Relaxed structures: SnGeSe2

Sheets with different numbers of (001) layers were taken from layered SnGeSe2, stacked as in the bulk. Indices refer to the conventional cell of the ordered crystal (P21/m). Each sheet stands free in vacuum, and its atoms and in-plane lattice relaxed.

A sheet of SnGeSe2 (P21/m), 1 layer, relaxed in rev-vdW-DF2 (VASP):
4
Lattice="4.0949 0 0 0 4.3765 0 0 0 15.8978" pbc="T T F"
Se 3.071 2.103 6.589
Ge 1.024 3.846 6.613
Se 1.024 4.188 9.134
Sn 3.071 1.776 9.291

A sheet of SnGeSe2 (P21/m), 2 layers, relaxed in rev-vdW-DF2 (VASP):
8
Lattice="4.0638 0 0 0 4.4134 0 0 0 21.6296" pbc="T T F"
Se 3.048 2.185 6.648
Ge 1.016 3.912 6.606
Se 1.016 4.273 9.136
Sn 3.048 1.797 9.373
Sn 1.016 2.466 12.256
Se 3.048 4.403 12.494
Ge 3.048 0.35 15.024
Se 1.016 2.078 14.981

A sheet of SnGeSe2 (P21/m), 3 layers, relaxed in rev-vdW-DF2 (VASP):
12
Lattice="4.0578 0 0 0 4.4114 0 0 0 27.3249" pbc="T T F"
Ge 1.014 3.889 6.61
Se 3.043 2.162 6.654
Se 1.014 4.248 9.144
Sn 3.043 1.773 9.384
Sn 1.014 2.495 12.229
Se 3.043 4.402 12.57
Se 1.014 2.085 14.961
Ge 3.043 0.386 15.136
Ge 1.014 3.709 17.895
Se 3.043 1.994 18.057
Se 1.014 4.099 20.445
Sn 3.043 1.619 20.767
